Relaxed structures: Y2ZrO5

Biaxial strain was applied to Y2ZrO5 in the (001) plane. Positive strain is tensile. Indices refer to the conventional cell of the ordered crystal (C2/c). The atoms and the rest of the lattice relaxed, so that the only stress is the imposed one.

Y2ZrO5 (C2/c), +0.75% biaxial strain in the (001) plane, relaxed in PBEsol (Quantum ESPRESSO):
{"group": "C2/c", "cell": {"a": 11.806, "b": 5.529, "c": 7.603, "beta": 114.26}, "sites": [["O", "4e", 0, 0.1832, 0.75], ["O", "8f", 0.0729, 0.3277, 0.4556], ["O", "8f", 0.1754, 0.1532, 0.1503], ["Y", "8f", 0.1385, 0.4965, 0.75], ["Zr", "4a", 0, 0, 0]]}

Y2ZrO5 (C2/c), +1.5% biaxial strain in the (001) plane, relaxed in PBEsol (Quantum ESPRESSO):
{"group": "C2/c", "cell": {"a": 11.894, "b": 5.57, "c": 7.584, "beta": 114.94}, "sites": [["O", "4e", 0, 0.1838, 0.75], ["O", "8f", 0.072, 0.3271, 0.4559], ["O", "8f", 0.1756, 0.1528, 0.1527], ["Y", "8f", 0.1384, 0.4977, 0.7508], ["Zr", "4a", 0, 0, 0]]}

Y2ZrO5 (C2/c), +2.25% biaxial strain in the (001) plane, relaxed in PBEsol (Quantum ESPRESSO):
{"group": "C2/c", "cell": {"a": 11.982, "b": 5.611, "c": 7.566, "beta": 115.59}, "sites": [["O", "4e", 0, 0.1842, 0.75], ["O", "8f", 0.0711, 0.3266, 0.4561], ["O", "8f", 0.1759, 0.1522, 0.1552], ["Y", "8f", 0.1383, 0.4992, 0.7514], ["Zr", "4a", 0, 0, 0]]}

Y2ZrO5 (C2/c), +2.25% biaxial strain in the (001) plane, other dimensions held, relaxed in PBEsol (Quantum ESPRESSO):
{"group": "C2/c", "cell": {"a": 11.981, "b": 5.611, "c": 7.652, "beta": 114.01}, "sites": [["O", "4e", 0, 0.1839, 0.75], ["O", "8f", 0.0706, 0.3279, 0.4538], ["O", "8f", 0.1751, 0.1479, 0.1528], ["Y", "8f", 0.1374, 0.4998, 0.7455], ["Zr", "4a", 0, 0, 0]]}
